Relaxed structures: Ir3Sn2Pb

In Ir3Sn2Pb, every Ir atom was replaced by Ni, Cu, Pt or Au. Each began in the structure of Ir3Sn2Pb, and the atoms and the lattice relaxed within its symmetry.

Ir3Sn2Pb (R32), relaxed in LDA (VASP):
{"group": "R32", "cell": {"a": 6.928, "c": 16.805}, "sites": [["Ir", "18f", 0.0003, 0.6746, 0.4151], ["Pb", "6c", 0, 0, 0.1666], ["Sn", "3b", 0, 0, 0.5], ["Sn", "9d", 0, 0.3308, 0]]}

Ir3Sn2Pb (R32), relaxed in N12 (VASP):
{"group": "R32", "cell": {"a": 6.95, "c": 16.955}, "sites": [["Ir", "18f", 0.0014, 0.6773, 0.4147], ["Pb", "6c", 0, 0, 0.166], ["Sn", "3b", 0, 0, 0.5], ["Sn", "9d", 0, 0.329, 0]]}

Ir3Sn2Pb (R32), relaxed in r2SCAN+rVV10 (our DFT code):
{"group": "R32", "cell": {"a": 6.958, "c": 16.933}, "sites": [["Ir", "18f", 0.0003, 0.675, 0.4149], ["Pb", "6c", 0, 0, 0.1665], ["Sn", "3b", 0, 0, 0.5], ["Sn", "9d", 0, 0.3307, 0]]}

Ir3Sn2Pb (R32), relaxed in HSE06 (our DFT code):
{"group": "R32", "cell": {"a": 6.935, "c": 17.027}, "sites": [["Ir", "18f", 0.0006, 0.6748, 0.915], ["Pb", "6c", 0, 0, 0.3336], ["Sn", "3a", 0, 0, 0], ["Sn", "9e", 0, 0.3306, 0.5]]}

Ir3Sn2Pb (R32), relaxed in HSE12 (our DFT code):
{"group": "R32", "cell": {"a": 6.913, "c": 17.037}, "sites": [["Ir", "18f", 0.0007, 0.6747, 0.915], ["Pb", "6c", 0, 0, 0.3337], ["Sn", "3a", 0, 0, 0], ["Sn", "9e", 0, 0.3306, 0.5]]}

Ni3Sn2Pb (R32), relaxed in PBEsol (our DFT code):
{"group": "R32", "cell": {"a": 6.905, "c": 15.066}, "sites": [["Ni", "18f", 0.0004, 0.6738, 0.5849], ["Pb", "6c", 0, 0, 0.1669], ["Sn", "3b", 0, 0, 0.5], ["Sn", "9d", 0, 0.3324, 0]]}

Ni3Sn2Pb (R32), relaxed in N12 (VASP):
{"group": "R32", "cell": {"a": 6.879, "c": 15.106}, "sites": [["Ni", "18f", 0.0001, 0.6747, 0.5851], ["Pb", "6c", 0, 0, 0.1669], ["Sn", "3b", 0, 0, 0.5], ["Sn", "9d", 0, 0.3317, 0]]}

Ni3Sn2Pb (R32), relaxed in r2SCAN+rVV10 (our DFT code):
{"group": "R32", "cell": {"a": 6.905, "c": 15.108}, "sites": [["Ni", "18f", 0.0005, 0.6737, 0.585], ["Pb", "6c", 0, 0, 0.1669], ["Sn", "3b", 0, 0, 0.5], ["Sn", "9d", 0, 0.3327, 0]]}

Ni3Sn2Pb (R32), relaxed in HSE06 (our DFT code):
{"group": "R32", "cell": {"a": 6.902, "c": 15.208}, "sites": [["Ni", "18f", 0.0006, 0.6739, 0.5849], ["Pb", "6c", 0, 0, 0.1669], ["Sn", "3b", 0, 0, 0.5], ["Sn", "9d", 0, 0.3328, 0]]}

Ni3Sn2Pb (R32), relaxed in HSE12 (our DFT code):
{"group": "R32", "cell": {"a": 6.882, "c": 15.185}, "sites": [["Ni", "18f", 0.0006, 0.6738, 0.5848], ["Pb", "6c", 0, 0, 0.1669], ["Sn", "3b", 0, 0, 0.5], ["Sn", "9d", 0, 0.3329, 0]]}

Ni3Sn2Pb (R32), relaxed in LDA (SIESTA):
{"group": "R32", "cell": {"a": 6.857, "c": 14.932}, "sites": [["Ni", "18f", 0.0002, 0.6738, 0.585], ["Pb", "6c", 0, 0, 0.167], ["Sn", "3b", 0, 0, 0.5], ["Sn", "9d", 0, 0.3321, 0]]}

Cu3Sn2Pb (R32), relaxed in PBEsol (our DFT code):
{"group": "R32", "cell": {"a": 7.22, "c": 15.103}, "sites": [["Cu", "18f", 0, 0.6744, 0.5849], ["Pb", "6c", 0, 0, 0.1674], ["Sn", "3b", 0, 0, 0.5], ["Sn", "9d", 0, 0.3313, 0]]}

Cu3Sn2Pb (R32), relaxed in N12 (VASP):
{"group": "R32", "cell": {"a": 7.232, "c": 15.21}, "sites": [["Cu", "18f", 0.0004, 0.6759, 0.4149], ["Pb", "6c", 0, 0, 0.1675], ["Sn", "3b", 0, 0, 0.5], ["Sn", "9d", 0, 0.3302, 0]]}

Cu3Sn2Pb (R32), relaxed in r2SCAN+rVV10 (our DFT code):
{"group": "R32", "cell": {"a": 7.224, "c": 15.143}, "sites": [["Cu", "18f", 0.0001, 0.6744, 0.585], ["Pb", "6c", 0, 0, 0.1675], ["Sn", "3b", 0, 0, 0.5], ["Sn", "9d", 0, 0.3316, 0]]}

Cu3Sn2Pb (R32), relaxed in HSE06 (our DFT code):
{"group": "R32", "cell": {"a": 7.291, "c": 15.379}, "sites": [["Cu", "18f", 0.0001, 0.6748, 0.585], ["Pb", "6c", 0, 0, 0.1676], ["Sn", "3b", 0, 0, 0.5], ["Sn", "9d", 0, 0.3311, 0]]}

Cu3Sn2Pb (R32), relaxed in HSE12 (our DFT code):
{"group": "R32", "cell": {"a": 7.281, "c": 15.371}, "sites": [["Cu", "18f", 0.0001, 0.6747, 0.585], ["Pb", "6c", 0, 0, 0.1677], ["Sn", "3b", 0, 0, 0.5], ["Sn", "9d", 0, 0.3311, 0]]}

Cu3Sn2Pb (R32), relaxed in LDA (SIESTA):
{"group": "R32", "cell": {"a": 7.183, "c": 14.954}, "sites": [["Cu", "18f", 0.0001, 0.6741, 0.415], ["Pb", "6c", 0, 0, 0.1675], ["Sn", "3b", 0, 0, 0.5], ["Sn", "9d", 0, 0.3311, 0]]}

Pt3Sn2Pb (R32), relaxed in PBEsol (our DFT code):
{"group": "R32", "cell": {"a": 7.242, "c": 16.36}, "sites": [["Pb", "6c", 0, 0, 0.1679], ["Pt", "18f", 0.002, 0.6791, 0.5845], ["Sn", "3b", 0, 0, 0.5], ["Sn", "9d", 0, 0.3316, 0]]}

Pt3Sn2Pb (R32), relaxed in N12 (VASP):
{"group": "R32", "cell": {"a": 7.255, "c": 16.389}, "sites": [["Pb", "6c", 0, 0, 0.1678], ["Pt", "18f", 0.0018, 0.6807, 0.5846], ["Sn", "3b", 0, 0, 0.5], ["Sn", "9d", 0, 0.3309, 0]]}

Pt3Sn2Pb (R32), relaxed in r2SCAN+rVV10 (our DFT code):
{"group": "R32", "cell": {"a": 7.233, "c": 16.42}, "sites": [["Pb", "6c", 0, 0, 0.1677], ["Pt", "18f", 0.0018, 0.6789, 0.5846], ["Sn", "3b", 0, 0, 0.5], ["Sn", "9d", 0, 0.3316, 0]]}

Pt3Sn2Pb (R32), relaxed in HSE06 (our DFT code):
{"group": "R32", "cell": {"a": 7.245, "c": 16.442}, "sites": [["Pb", "6c", 0, 0, 0.1676], ["Pt", "18f", 0.0017, 0.6787, 0.5845], ["Sn", "3b", 0, 0, 0.5], ["Sn", "9d", 0, 0.3317, 0]]}

Pt3Sn2Pb (R32), relaxed in HSE12 (our DFT code):
{"group": "R32", "cell": {"a": 7.228, "c": 16.433}, "sites": [["Pb", "6c", 0, 0, 0.1676], ["Pt", "18f", 0.0017, 0.6785, 0.5845], ["Sn", "3b", 0, 0, 0.5], ["Sn", "9d", 0, 0.3318, 0]]}

Pt3Sn2Pb (R32), relaxed in LDA (SIESTA):
{"group": "R32", "cell": {"a": 7.239, "c": 16.241}, "sites": [["Pb", "6c", 0, 0, 0.1682], ["Pt", "18f", 0.0023, 0.6799, 0.5845], ["Sn", "3b", 0, 0, 0.5], ["Sn", "9d", 0, 0.3314, 0]]}

Au3Sn2Pb (R32), relaxed in PBEsol (our DFT code) (doubtful: two programs disagree under PBEsol):
{"group": "R32", "cell": {"a": 7.615, "c": 16.718}, "sites": [["Au", "18f", 0.0017, 0.6783, 0.4157], ["Pb", "6c", 0, 0, 0.1667], ["Sn", "3b", 0, 0, 0.5], ["Sn", "9d", 0, 0.3282, 0]]}

Au3Sn2Pb (R32), relaxed in LDA (VASP):
{"group": "R32", "cell": {"a": 7.552, "c": 16.587}, "sites": [["Au", "18f", 0.0013, 0.6775, 0.4157], ["Pb", "6c", 0, 0, 0.167], ["Sn", "3b", 0, 0, 0.5], ["Sn", "9d", 0, 0.3286, 0]]}

Au3Sn2Pb (R32), relaxed in N12 (VASP):
{"group": "R32", "cell": {"a": 7.659, "c": 16.856}, "sites": [["Au", "18f", 0.004, 0.681, 0.4156], ["Pb", "6c", 0, 0, 0.1654], ["Sn", "3b", 0, 0, 0.5], ["Sn", "9d", 0, 0.3259, 0]]}

Au3Sn2Pb (R32), relaxed in r2SCAN+rVV10 (our DFT code):
{"group": "R32", "cell": {"a": 7.61, "c": 16.804}, "sites": [["Au", "18f", 0.002, 0.679, 0.4156], ["Pb", "6c", 0, 0, 0.1667], ["Sn", "3b", 0, 0, 0.5], ["Sn", "9d", 0, 0.328, 0]]}

Au3Sn2Pb (R32), relaxed in HSE06 (our DFT code):
{"group": "R32", "cell": {"a": 7.667, "c": 16.871}, "sites": [["Au", "18f", 0.0017, 0.6792, 0.4156], ["Pb", "6c", 0, 0, 0.1669], ["Sn", "3b", 0, 0, 0.5], ["Sn", "9d", 0, 0.3277, 0]]}

Au3Sn2Pb (R32), relaxed in HSE12 (our DFT code):
{"group": "R32", "cell": {"a": 7.653, "c": 16.845}, "sites": [["Au", "18f", 0.0015, 0.6792, 0.4156], ["Pb", "6c", 0, 0, 0.1671], ["Sn", "3b", 0, 0, 0.5], ["Sn", "9d", 0, 0.3277, 0]]}

Cu3Sn2Pb (R32), held on the lattice of Ir3Sn2Pb, relaxed in r2SCAN (our DFT code):
{"group": "R32", "cell": {"a": 6.989, "c": 16.977}, "sites": [["Cu", "18f", 0.0016, 0.676, 0.4123], ["Pb", "6c", 0, 0, 0.1667], ["Sn", "3b", 0, 0, 0.5], ["Sn", "9d", 0, 0.3298, 0]]}

Cu3Sn2Pb (R32), held on the lattice of Ir3Sn2Pb, relaxed in PBEsol (our DFT code):
{"group": "R32", "cell": {"a": 6.976, "c": 16.831}, "sites": [["Cu", "18f", 0.0017, 0.6758, 0.4127], ["Pb", "6c", 0, 0, 0.1666], ["Sn", "3b", 0, 0, 0.5], ["Sn", "9d", 0, 0.3296, 0]]}

Cu3Sn2Pb (R32), held on the lattice of Ir3Sn2Pb, relaxed in N12 (VASP):
{"group": "R32", "cell": {"a": 6.95, "c": 16.955}, "sites": [["Cu", "18f", 0.0054, 0.6796, 0.4125], ["Pb", "6c", 0, 0, 0.1651], ["Sn", "3b", 0, 0, 0.5], ["Sn", "9d", 0, 0.3258, 0]]}

Cu3Sn2Pb (R32), held on the lattice of Ir3Sn2Pb, relaxed in r2SCAN+rVV10 (our DFT code):
{"group": "R32", "cell": {"a": 6.957, "c": 16.935}, "sites": [["Cu", "18f", 0.0016, 0.6756, 0.4125], ["Pb", "6c", 0, 0, 0.1667], ["Sn", "3b", 0, 0, 0.5], ["Sn", "9d", 0, 0.3299, 0]]}

Cu3Sn2Pb (R32), held on the lattice of Ir3Sn2Pb, relaxed in HSE06 (our DFT code):
{"group": "R32", "cell": {"a": 6.935, "c": 17.027}, "sites": [["Cu", "18f", 0.0027, 0.6761, 0.913], ["Pb", "6c", 0, 0, 0.3339], ["Sn", "3a", 0, 0, 0], ["Sn", "9e", 0, 0.3287, 0.5]]}

Cu3Sn2Pb (R32), held on the lattice of Ir3Sn2Pb, relaxed in HSE12 (our DFT code):
{"group": "R32", "cell": {"a": 6.913, "c": 17.037}, "sites": [["Cu", "18f", 0.0029, 0.6762, 0.9131], ["Pb", "6c", 0, 0, 0.334], ["Sn", "3a", 0, 0, 0], ["Sn", "9e", 0, 0.3285, 0.5]]}

Cu3Sn2Pb (R32), held on the lattice of Ir3Sn2Pb, relaxed in LDA (SIESTA):
{"group": "R32", "cell": {"a": 6.98, "c": 16.699}, "sites": [["Cu", "18f", 0.0018, 0.6758, 0.4127], ["Pb", "6c", 0, 0, 0.1666], ["Sn", "3b", 0, 0, 0.5], ["Sn", "9d", 0, 0.3293, 0]]}
